Relaxed structures: Si3Ge2Sn

Biaxial strain was applied to Si3Ge2Sn in the (10-10) plane. Positive strain is tensile. Indices refer to the conventional cell of the ordered crystal (P3m1). The atoms and the rest of the lattice relaxed, so that the only stress is the imposed one.

Si3Ge2Sn (P3m1), -2.4% biaxial strain in the (10-10) plane, relaxed in PBEsol (VASP):
{"group": "Cm", "cell": {"a": 7.069, "b": 3.921, "c": 9.665, "beta": 90.58}, "sites": [["Ge", "2a", 0.0026, 0, 0.2641], ["Ge", "2a", 0.4968, 0.5, 0.0153], ["Si", "2a", 0.1648, 0.5, 0.6457], ["Si", "2a", 0.3329, 0, 0.3377], ["Si", "2a", 0.3344, 0, 0.5778], ["Sn", "2a", 0.1685, 0.5, 0.9094]]}

Si3Ge2Sn (P3m1), -1.2% biaxial strain in the (10-10) plane, relaxed in PBEsol (VASP):
{"group": "Cm", "cell": {"a": 7.014, "b": 3.969, "c": 9.784, "beta": 90.3}, "sites": [["Ge", "2a", 0.0014, 0, 0.263], ["Ge", "2a", 0.4982, 0.5, 0.0154], ["Si", "2a", 0.1659, 0.5, 0.6469], ["Si", "2a", 0.3332, 0, 0.3381], ["Si", "2a", 0.334, 0, 0.577], ["Sn", "2a", 0.1674, 0.5, 0.9095]]}

Si3Ge2Sn (P3m1), +1.2% biaxial strain in the (10-10) plane, relaxed in PBEsol (VASP):
{"group": "Cm", "cell": {"a": 6.894, "b": 4.065, "c": 10.022, "beta": 90.33}, "sites": [["Ge", "2a", 0.002, 0, 0.9839], ["Ge", "2a", 0.4988, 0.5, 0.7382], ["Si", "2a", 0.1673, 0.5, 0.3518], ["Si", "2a", 0.3324, 0, 0.4243], ["Si", "2a", 0.3337, 0, 0.6608], ["Sn", "2a", 0.1659, 0.5, 0.0909]]}

Si3Ge2Sn (P3m1), +2.4% biaxial strain in the (10-10) plane, relaxed in PBEsol (VASP):
{"group": "Cm", "cell": {"a": 6.838, "b": 4.113, "c": 10.141, "beta": 90.63}, "sites": [["Ge", "2a", 0.0033, 0, 0.9834], ["Ge", "2a", 0.4981, 0.5, 0.7383], ["Si", "2a", 0.1679, 0.5, 0.3518], ["Si", "2a", 0.3316, 0, 0.4247], ["Si", "2a", 0.3344, 0, 0.6603], ["Sn", "2a", 0.1647, 0.5, 0.0915]]}

Si3Ge2Sn (P3m1), +2.4% biaxial strain in the (10-10) plane, other dimensions held, relaxed in PBEsol (VASP):
{"group": "Cm", "cell": {"a": 6.958, "b": 4.113, "c": 10.141, "beta": 90.0}, "sites": [["Ge", "2a", 0.0015, 0, 0.7385], ["Ge", "2a", 0.498, 0.5, 0.9844], ["Si", "2a", 0.1663, 0.5, 0.6607], ["Si", "2a", 0.1672, 0.5, 0.4246], ["Si", "2a", 0.3322, 0, 0.3514], ["Sn", "2a", 0.3349, 0, 0.0903]]}
